Orthorhombic Y2In2AlN5 from first principles

Y2In2AlN5 was built from Sc2In2AlN5 (Imm2; itself made from ScN by substitution) by replacing Sc by Y.

VASP relaxed the cell in PBE, with PBE PAW potentials (N, Al, Y_sv, In_d), a 520 eV cutoff, Gaussian smearing of 0.02 eV. A copy was also relaxed with the machine-learned potential SevenNet-l3i5.

Computing times, on virtual CPUs of a shared server
Method | k-points | One run
PBE (VASP) | 7×7×7 | 5.3 min on 1 CPU
SevenNet-l3i5 | n/a | under 1 s on 1 CPU
One run is the wall time to compute the 10-atom cell from scratch, at fixed geometry with those k-points, plus any analysis of its bands, orbitals and charges, which differs between methods.

A machine-learned potential finds that this structure, once disturbed, distorts and gains at least 113 meV per atom.

The crystal is orthorhombic (Imm2). Its primitive cell in extended XYZ format, in Å:
10
Lattice="-3.3033 0 0 0 4.7943 0 1.6516 -2.3972 -8.1762" pbc="T T T"
N 0 2.397 -0.056
N -1.652 0 -1.411
N 0 2.397 -3.231
N -1.652 0 -4.895
N 0 2.397 -6.713
Al 0 0 -0.015
Y -1.652 2.397 -4.896
Y 0 0 -6.664
In -1.652 2.397 -1.602
In 0 0 -3.22

Y has 6 N at 2.28 to 2.46 Å; Al has 6 N at 2.16 to 2.40 Å; In has 6 N at 2.26 to 2.45 Å.

At 0 K, SevenNet-l3i5 finds it unstable, with imaginary vibration at the zone centre (down to 264i cm⁻¹).

Method | Band gap (eV) | Formation energy (eV/atom) | Volume per atom (Å³) | Harmonic-mean electron mass (m_e)
PBE | 1.32 | −0.674 | 12.95 | 0.193
SevenNet-l3i5 | n/a | −0.710 | 12.99 | n/a

In PBE the gap is indirect; the valence edge is mainly N p.